Relaxed structures: ZrSi2CGe2

In ZrSi2CGe2, every Zr atom was replaced by Nb, Hf or Pb. Each began in the structure of ZrSi2CGe2, and the atoms and the lattice relaxed within its symmetry.

NbSi2CGe2 (P3m1), held on the lattice of ZrSi2CGe2, relaxed in PBEsol (VASP):
{"group": "P3m1", "cell": {"a": 3.142, "c": 11.446}, "sites": [["C", "1a", 0, 0, 0.0875], ["Ge", "1b", "1/3", "2/3", 0.8185], ["Ge", "1c", "2/3", "1/3", 0.4126], ["Nb", "1c", "2/3", "1/3", 0.642], ["Si", "1a", 0, 0, 0.2563], ["Si", "1b", "1/3", "2/3", 0.0331]]}
